Relaxed structures: Nb4O5

In Nb4O5, one Nb atom in 16 was replaced by Fe, Sn or Sb. All runs used one cell of 36 atoms, in which the atoms and the lattice relaxed.

Nb4O5 (P42/nmc), relaxed in r2SCAN+rVV10:
{"group": "P4_2/nmc", "origin": 2, "cell": {"a": 6.646, "c": 4.8}, "sites": [["Nb", "8g", 0.0456, 0.25, 0.9549], ["O", "2a", 0.25, 0.75, 0.25], ["O", "8f", 0.0366, 0.5366, 0.75]]}

Nb4O5 (P42/nmc), relaxed in HSEsol:
{"group": "P4_2/nmc", "origin": 2, "cell": {"a": 6.593, "c": 4.744}, "sites": [["Nb", "8g", 0.0457, 0.25, 0.955], ["O", "2a", 0.25, 0.75, 0.25], ["O", "8f", 0.0359, 0.5359, 0.75]]}

Fe substituting for Nb in Nb4O5 (P42/nmc), 1 in 16, spin-polarized, relaxed in r2SCAN:
36
Lattice="-6.6491 -0.0009 -4.8338 6.6491 -0.0009 -4.8338 0 -6.6139 -4.835" pbc="T T T"
O 0.021 -6.607 -12.094
Nb 0.004 -4.662 -11.096
Nb 3.325 -5.227 -10.65
Nb -3.325 -5.237 -10.619
O -5.223 -5.234 -9.677
O -1.426 -5.234 -9.677
O 1.411 -5.213 -9.677
O 1.41 -1.405 -9.653
O 3.325 -3.349 -9.607
Nb -1.361 -3.285 -8.661
Nb 1.38 -3.308 -8.698
Nb 1.921 -0.033 -8.222
O -0.021 -6.606 -7.261
O -4.729 -4.728 -7.267
O -1.92 -4.728 -7.267
O 1.904 -1.907 -7.253
O 4.745 -1.907 -7.253
O 1.909 -4.741 -7.242
O 4.74 -4.741 -7.242
O -4.763 -1.875 -7.244
O -1.886 -1.875 -7.244
Nb -0.004 -4.661 -6.262
Nb -6.618 -1.959 -6.252
Nb -0.031 -1.959 -6.252
Nb 3.325 -1.335 -5.837
Fe -3.325 -1.235 -5.801
O 3.325 -3.343 -4.869
O 1.431 -1.402 -4.855
O 5.218 -1.402 -4.855
O -1.411 -5.212 -4.843
O -1.41 -1.404 -4.819
Nb -1.38 -3.307 -3.865
Nb 1.361 -3.284 -3.828
Nb -1.921 -0.032 -3.388
Nb 1.99 -0.017 -3.439
Nb 4.659 -0.017 -3.439

Fe substituting for Nb in Nb4O5 (P42/nmc), 1 in 16, spin-polarized, relaxed in PBEsol (doubtful):
36
Lattice="-6.6115 -0.0048 -4.7865 6.6115 -0.0048 -4.7865 0 -6.5868 -4.7931" pbc="T T T"
O 0.018 -6.591 -11.978
Nb 0.008 -4.658 -10.997
Nb 3.306 -5.206 -10.556
Nb -3.306 -5.217 -10.516
O -5.199 -5.216 -9.588
O -1.413 -5.216 -9.588
O 1.401 -5.208 -9.582
O 5.21 -5.208 -9.582
O -3.306 -3.331 -9.581
O 3.306 -3.376 -9.483
Nb -1.36 -3.275 -8.591
Nb 1.385 -3.299 -8.625
Nb 1.927 -0.043 -8.152
O -0.018 -6.587 -7.192
O -4.704 -4.709 -7.204
O -1.907 -4.709 -7.204
O 1.898 -4.725 -7.173
O 4.713 -4.725 -7.173
O -4.721 -1.873 -7.173
O -1.89 -1.873 -7.173
O 1.888 -1.917 -7.177
O 4.724 -1.917 -7.177
Nb -0.008 -4.653 -6.21
Nb -6.577 -1.953 -6.198
Nb -0.034 -1.953 -6.198
Nb 3.306 -1.33 -5.788
Fe -3.306 -1.132 -5.747
O -5.198 -1.404 -4.786
O -1.413 -1.404 -4.786
O 1.421 -1.392 -4.812
O 5.19 -1.392 -4.812
Nb -1.385 -3.294 -3.838
Nb 1.36 -3.27 -3.804
Nb -1.927 -0.038 -3.366
Nb 1.969 -0.028 -3.386
Nb 4.643 -0.028 -3.386

Fe substituting for Nb in Nb4O5 (P42/nmc), 1 in 16, spin-polarized, relaxed in r2SCAN+rVV10:
36
Lattice="-6.6322 -0.0014 -4.8226 6.6322 -0.0014 -4.8226 0 -6.5996 -4.8245" pbc="T T T"
O 0.02 -6.593 -12.069
Nb 0.004 -4.652 -11.072
Nb -3.316 -5.232 -10.597
Nb 3.316 -5.216 -10.626
O -5.212 -5.224 -9.655
O -1.421 -5.224 -9.655
O 1.405 -5.205 -9.655
O 3.316 -3.335 -9.593
O 1.405 -1.399 -9.631
Nb 1.376 -3.302 -8.68
Nb -1.359 -3.278 -8.644
Nb 1.917 -0.034 -8.202
O -4.715 -4.715 -7.251
O -1.917 -4.715 -7.251
O -0.02 -6.592 -7.246
O 1.907 -4.727 -7.226
O 4.726 -4.727 -7.226
O -4.746 -1.875 -7.225
O -1.886 -1.875 -7.225
O 1.901 -1.907 -7.236
O 4.731 -1.907 -7.236
Nb -0.004 -4.651 -6.25
Nb -6.602 -1.956 -6.239
Nb -0.03 -1.956 -6.239
Nb 3.316 -1.333 -5.822
Fe -3.316 -1.238 -5.781
O 3.316 -3.335 -4.86
O -1.405 -5.203 -4.832
O -1.405 -1.398 -4.809
O 1.425 -1.396 -4.843
O 5.207 -1.396 -4.843
Nb -1.376 -3.3 -3.858
Nb 1.359 -3.277 -3.821
Nb -1.917 -0.032 -3.379
Nb 1.984 -0.016 -3.427
Nb 4.649 -0.016 -3.427

Fe substituting for Nb in Nb4O5 (P42/nmc), 1 in 16, spin-polarized, relaxed in HSEsol:
36
Lattice="-6.5804 0.0007 -4.7733 6.5804 0.0007 -4.7733 0 -6.5497 -4.7723" pbc="T T T"
O 0.018 -6.537 -11.94
Nb 0.002 -4.61 -10.959
Nb -3.29 -5.179 -10.477
Nb 3.29 -5.175 -10.508
O 1.399 -5.155 -9.554
O -5.171 -5.178 -9.549
O -1.409 -5.178 -9.549
O 3.29 -3.307 -9.49
O 1.381 -1.388 -9.525
Nb -1.342 -3.253 -8.556
Nb 1.358 -3.274 -8.588
Nb 1.897 -0.027 -8.116
O -0.018 -6.538 -7.167
O -4.682 -4.684 -7.174
O -1.898 -4.684 -7.174
O 1.891 -4.688 -7.152
O 4.689 -4.688 -7.152
O -4.727 -1.86 -7.157
O -1.853 -1.86 -7.157
O 1.885 -1.88 -7.163
O 4.696 -1.88 -7.163
Nb -0.002 -4.611 -6.186
Nb -6.559 -1.94 -6.177
Nb -0.022 -1.94 -6.177
Nb 3.29 -1.318 -5.756
Fe -3.29 -1.289 -5.74
O -1.399 -5.155 -4.781
O 3.29 -3.307 -4.823
O -1.381 -1.388 -4.752
O 1.417 -1.388 -4.791
O 5.163 -1.388 -4.791
Nb -1.358 -3.274 -3.814
Nb 1.342 -3.253 -3.783
Nb 1.968 -0.009 -3.391
Nb 4.612 -0.009 -3.391
Nb -1.897 -0.028 -3.343

Fe substituting for Nb in Nb4O5 (P42/nmc), 1 in 16, spin-polarized, relaxed in HSE06:
36
Lattice="-6.628 0.0017 -4.8067 6.628 0.0017 -4.8067 0 -6.5913 -4.8044" pbc="T T T"
O 0.02 -6.575 -12.02
Nb 0.002 -4.637 -11.033
Nb 3.314 -5.208 -10.583
Nb -3.314 -5.2 -10.549
O -5.206 -5.207 -9.614
O -1.422 -5.207 -9.614
O 1.41 -5.185 -9.621
O 3.314 -3.331 -9.558
O 1.381 -1.398 -9.589
Nb -1.345 -3.273 -8.612
Nb 1.364 -3.293 -8.645
Nb 1.911 -0.023 -8.175
O -0.02 -6.576 -7.213
O -4.718 -4.712 -7.222
O -1.91 -4.712 -7.222
O 1.905 -4.718 -7.202
O 4.723 -4.718 -7.202
O -4.772 -1.87 -7.211
O -1.856 -1.87 -7.211
O 1.9 -1.887 -7.214
O 4.728 -1.887 -7.214
Nb -0.002 -4.638 -6.226
Nb -6.609 -1.953 -6.219
Nb -0.019 -1.953 -6.219
Fe -3.314 -1.321 -5.783
Nb 3.314 -1.323 -5.797
O 3.314 -3.326 -4.855
O -1.41 -5.187 -4.814
O -1.381 -1.4 -4.782
O 1.429 -1.398 -4.824
O 5.199 -1.398 -4.824
Nb -1.364 -3.295 -3.839
Nb 1.345 -3.274 -3.805
Nb -1.911 -0.025 -3.368
Nb 1.985 -0.006 -3.419
Nb 4.643 -0.006 -3.419

Sn substituting for Nb in Nb4O5 (P42/nmc), 1 in 16, relaxed in r2SCAN:
36
Lattice="-6.6783 0.0011 -4.8557 6.6783 0.0011 -4.8557 0 -6.6579 -4.854" pbc="T T T"
Nb -0.007 -4.699 -11.146
Nb 3.339 -5.294 -10.744
Nb -3.339 -5.131 -10.595
O -5.244 -5.29 -9.724
O -1.435 -5.29 -9.724
O 1.44 -5.223 -9.732
O 1.288 -1.444 -9.658
Nb -1.325 -3.331 -8.687
Nb 1.343 -3.339 -8.707
Nb 2.01 -6.642 -8.364
Nb 4.668 -6.642 -8.364
Nb 1.96 -0.004 -8.246
O -4.785 -4.755 -7.292
O -1.893 -4.755 -7.292
O 1.933 -4.779 -7.259
O 4.746 -4.779 -7.259
O -4.823 -1.9 -7.285
O -1.855 -1.9 -7.285
O 1.914 -1.91 -7.285
O 4.765 -1.91 -7.285
O 0.017 -0.003 -7.242
Nb 0.007 -4.7 -6.29
Nb 0.017 -1.971 -6.285
Nb 6.661 -1.971 -6.285
Nb 3.339 -1.337 -5.88
Sn -3.339 -1.363 -5.83
O -3.339 -3.239 -4.953
O -1.44 -5.224 -4.876
O 3.339 -3.345 -4.904
O 1.454 -1.426 -4.863
O 5.224 -1.426 -4.863
O -1.288 -1.445 -4.802
Nb -1.343 -3.34 -3.851
Nb 1.325 -3.332 -3.832
Nb -1.96 -0.005 -3.391
O -0.017 -0.004 -2.386

Sn substituting for Nb in Nb4O5 (P42/nmc), 1 in 16, relaxed in PBEsol:
36
Lattice="-6.6662 0.0069 -4.8025 6.6662 0.0069 -4.8025 0 -6.6114 -4.7929" pbc="T T T"
Nb -0.007 -4.659 -11.022
Nb 3.333 -5.249 -10.605
Nb -3.333 -5.141 -10.517
O -5.256 -5.234 -9.602
O -1.41 -5.234 -9.602
O 1.435 -5.188 -9.624
O 1.259 -1.425 -9.542
Nb -1.347 -3.307 -8.615
Nb 1.348 -3.31 -8.624
Nb 1.989 -6.582 -8.224
Nb 4.677 -6.582 -8.224
Nb 1.949 0.004 -8.161
O -4.769 -4.715 -7.205
O -1.897 -4.715 -7.205
O 1.917 -4.715 -7.185
O 4.75 -4.715 -7.185
O -4.83 -1.89 -7.203
O -1.837 -1.89 -7.203
O 1.914 -1.896 -7.201
O 4.752 -1.896 -7.201
O 0.019 0.004 -7.181
Nb 0.007 -4.666 -6.22
Nb 0.024 -1.949 -6.219
Nb 6.642 -1.949 -6.219
Sn -3.333 -1.309 -5.766
Nb 3.333 -1.335 -5.795
O -3.333 -3.216 -4.872
O -1.435 -5.194 -4.821
O 3.333 -3.315 -4.812
O 1.453 -1.408 -4.802
O 5.213 -1.408 -4.802
O -1.259 -1.431 -4.739
Nb -1.348 -3.316 -3.822
Nb 1.347 -3.313 -3.812
Nb -1.949 -0.003 -3.358
O -0.019 -0.003 -2.378

Sn substituting for Nb in Nb4O5 (P42/nmc), 1 in 16, relaxed in r2SCAN+rVV10:
36
Lattice="-6.6637 0.0019 -4.8415 6.6637 0.0019 -4.8415 0 -6.6409 -4.8387" pbc="T T T"
Nb -0.007 -4.685 -11.114
Nb 3.332 -5.28 -10.708
Nb -3.332 -5.125 -10.567
O -5.24 -5.275 -9.692
O -1.424 -5.275 -9.692
O 1.434 -5.213 -9.703
O 1.283 -1.435 -9.63
Nb -1.326 -3.323 -8.668
Nb 1.343 -3.33 -8.685
Nb 2.002 -6.624 -8.33
Nb 4.661 -6.624 -8.33
Nb 1.956 -0.003 -8.223
O -4.771 -4.74 -7.27
O -1.893 -4.74 -7.27
O -4.809 -1.897 -7.263
O -1.855 -1.897 -7.263
O 1.912 -1.908 -7.264
O 4.751 -1.908 -7.264
O 1.929 -4.761 -7.238
O 4.735 -4.761 -7.238
O 0.013 -0.003 -7.223
Nb 0.007 -4.687 -6.272
Nb 0.017 -1.964 -6.268
Nb 6.646 -1.964 -6.268
Nb 3.332 -1.336 -5.858
Sn -3.332 -1.353 -5.811
O -1.434 -5.214 -4.862
O 3.332 -3.334 -4.88
O -3.332 -3.231 -4.937
O -1.283 -1.437 -4.789
O 1.448 -1.419 -4.848
O 5.216 -1.419 -4.848
Nb -1.343 -3.332 -3.843
Nb 1.326 -3.324 -3.826
Nb -1.956 -0.005 -3.382
O -0.013 -0.004 -2.382

Sn substituting for Nb in Nb4O5 (P42/nmc), 1 in 16, relaxed in HSE06:
36
Lattice="-6.6369 -0.0012 -4.8297 6.6369 -0.0012 -4.8297 0 -6.6433 -4.8311" pbc="T T T"
Nb -0.008 -4.691 -11.092
Nb 3.318 -5.281 -10.695
Nb -3.318 -5.1 -10.516
O -5.195 -5.286 -9.677
O -1.442 -5.286 -9.677
O 1.434 -5.21 -9.679
O 1.283 -1.445 -9.607
Nb 1.326 -3.335 -8.659
Nb -1.304 -3.325 -8.633
Nb 2.009 -6.634 -8.336
Nb 4.628 -6.634 -8.336
Nb 1.956 -0.005 -8.193
O -4.763 -4.748 -7.255
O -1.874 -4.748 -7.255
O -4.801 -1.892 -7.253
O -1.836 -1.892 -7.253
O 1.902 -1.903 -7.251
O 4.735 -1.903 -7.251
O 1.927 -4.786 -7.22
O 4.71 -4.786 -7.22
O 0.024 -0.005 -7.179
Nb 0.008 -4.69 -6.262
Nb 0.018 -1.97 -6.252
Nb 6.619 -1.97 -6.252
Nb 3.318 -1.332 -5.857
Sn -3.318 -1.37 -5.795
O 3.318 -3.34 -4.913
O -3.318 -3.238 -4.946
O -1.434 -5.209 -4.85
O -1.283 -1.443 -4.777
O 1.449 -1.429 -4.84
O 5.188 -1.429 -4.84
Nb -1.326 -3.333 -3.829
Nb 1.304 -3.323 -3.804
Nb -1.956 -0.004 -3.364
O -0.024 -0.004 -2.35

Sb substituting for Nb in Nb4O5 (P42/nmc), 1 in 16, relaxed in r2SCAN:
36
Lattice="-6.6968 0.0127 -4.8291 6.6968 0.0127 -4.8291 0 -6.6476 -4.8112" pbc="T T T"
Nb -0.013 -4.672 -11.064
Nb -0.026 -1.943 -11.063
Nb 3.348 -5.285 -10.672
Nb -3.348 -5.25 -10.636
O 1.448 -5.197 -9.666
O -5.277 -5.246 -9.643
O -1.42 -5.246 -9.643
O 1.281 -1.425 -9.6
Nb -1.368 -3.327 -8.655
Nb 1.336 -3.31 -8.661
Nb 1.993 -6.6 -8.25
Nb 4.704 -6.6 -8.25
Nb 1.962 0.02 -8.201
O -4.796 -4.741 -7.233
O -1.901 -4.741 -7.233
O 1.912 -4.723 -7.231
O 4.785 -4.723 -7.231
O -4.822 -1.911 -7.212
O -1.875 -1.911 -7.212
O 1.917 -1.89 -7.236
O 4.78 -1.89 -7.236
O 0.009 0.008 -7.219
Nb 0.013 -4.684 -6.235
Nb 0.026 -1.956 -6.234
Nb 3.348 -1.352 -5.822
Sb -3.348 -1.297 -5.815
O -3.348 -3.151 -4.967
O 3.348 -3.362 -4.871
O -1.448 -5.209 -4.836
O -1.281 -1.437 -4.77
O 1.467 -1.421 -4.81
O 5.23 -1.421 -4.81
Nb -1.336 -3.323 -3.832
Nb 1.368 -3.34 -3.826
Nb -1.962 0.008 -3.372
O -0.009 -0.005 -2.39

Sb substituting for Nb in Nb4O5 (P42/nmc), 1 in 16, relaxed in PBEsol:
36
Lattice="-6.6695 0.0139 -4.7938 6.6695 0.0139 -4.7938 0 -6.6093 -4.7743" pbc="T T T"
Nb -0.012 -4.643 -10.991
Nb -3.335 -5.206 -10.557
Nb 3.335 -5.245 -10.584
O -5.255 -5.217 -9.572
O -1.415 -5.217 -9.572
O 1.434 -5.175 -9.596
O 1.275 -1.421 -9.529
Nb -1.363 -3.305 -8.603
Nb 1.344 -3.296 -8.607
Nb 1.979 -6.563 -8.179
Nb 4.691 -6.563 -8.179
Nb 1.954 0.024 -8.133
O -4.772 -4.702 -7.175
O -1.897 -4.702 -7.175
O 1.905 -4.691 -7.176
O 4.764 -4.691 -7.176
O -4.828 -1.896 -7.173
O -1.841 -1.896 -7.173
O 1.915 -1.882 -7.184
O 4.754 -1.882 -7.184
O 0.015 0.012 -7.175
Nb 0.012 -4.657 -6.197
Nb 0.027 -1.944 -6.199
Nb 6.642 -1.944 -6.199
Sb -3.335 -1.262 -5.752
Nb 3.335 -1.344 -5.768
O -3.335 -3.163 -4.884
O -1.434 -5.189 -4.802
O 3.335 -3.337 -4.815
O 1.455 -1.409 -4.778
O 5.214 -1.409 -4.778
O -1.275 -1.435 -4.736
Nb -1.344 -3.31 -3.813
Nb 1.363 -3.319 -3.809
Nb -1.954 0.01 -3.34
O -0.015 -0.002 -2.381

Sb substituting for Nb in Nb4O5 (P42/nmc), 1 in 16, relaxed in r2SCAN+rVV10:
36
Lattice="-6.6794 0.0131 -4.8163 6.6794 0.0131 -4.8163 0 -6.6334 -4.7977" pbc="T T T"
Nb -0.012 -4.661 -11.037
Nb 3.34 -5.271 -10.639
Nb -3.34 -5.24 -10.608
O -5.266 -5.235 -9.618
O -1.414 -5.235 -9.618
O 1.441 -5.189 -9.64
O 1.277 -1.416 -9.575
Nb -1.364 -3.319 -8.633
Nb 1.334 -3.303 -8.639
Nb 1.987 -6.586 -8.223
Nb 4.693 -6.586 -8.223
Nb 1.959 0.021 -8.18
O -4.781 -4.728 -7.214
O -1.898 -4.728 -7.214
O 1.908 -4.709 -7.213
O 4.771 -4.709 -7.213
O -4.803 -1.909 -7.191
O -1.877 -1.909 -7.191
O 1.915 -1.889 -7.217
O 4.765 -1.889 -7.217
O 0.009 0.005 -7.198
Nb 0.012 -4.675 -6.221
Nb 0.025 -1.95 -6.22
Nb 6.655 -1.95 -6.22
Sb -3.34 -1.291 -5.799
Nb 3.34 -1.35 -5.803
O -3.34 -3.145 -4.953
O 3.34 -3.353 -4.858
O -1.441 -5.202 -4.824
O -1.277 -1.429 -4.759
O 1.46 -1.416 -4.796
O 5.22 -1.416 -4.796
Nb -1.334 -3.316 -3.823
Nb 1.364 -3.332 -3.817
Nb -1.959 0.008 -3.364
O -0.009 -0.008 -2.381

Sb substituting for Nb in Nb4O5 (P42/nmc), 1 in 16, relaxed in HSE06:
36
Lattice="-6.6616 0.0135 -4.7918 6.6616 0.0135 -4.7918 0 -6.6295 -4.7729" pbc="T T T"
Nb -0.015 -4.665 -10.974
Nb 3.331 -5.27 -10.599
Nb -3.331 -5.249 -10.572
O -5.245 -5.225 -9.565
O -1.417 -5.225 -9.565
O 1.446 -5.183 -9.588
O 1.27 -1.413 -9.525
Nb -1.355 -3.319 -8.589
Nb 1.321 -3.296 -8.598
Nb 1.986 -6.583 -8.175
Nb 4.676 -6.583 -8.175
Nb 1.96 0.022 -8.135
O -4.783 -4.732 -7.175
O -1.879 -4.732 -7.175
O 1.893 -4.711 -7.183
O 4.769 -4.711 -7.183
O -4.8 -1.908 -7.158
O -1.862 -1.908 -7.158
O 1.902 -1.882 -7.18
O 4.759 -1.882 -7.18
O 0.012 0.004 -7.136
Nb 0.015 -4.678 -6.182
Nb 0.024 -1.944 -6.185
Nb 6.638 -1.944 -6.185
Nb 3.331 -1.353 -5.776
Sb -3.331 -1.285 -5.776
O -3.331 -3.127 -4.951
O 3.331 -3.351 -4.851
O -1.446 -5.196 -4.796
O 1.461 -1.417 -4.771
O 5.2 -1.417 -4.771
O -1.27 -1.426 -4.733
Nb -1.321 -3.31 -3.806
Nb 1.355 -3.332 -3.797
Nb -1.96 0.009 -3.343
O -0.012 -0.01 -2.344
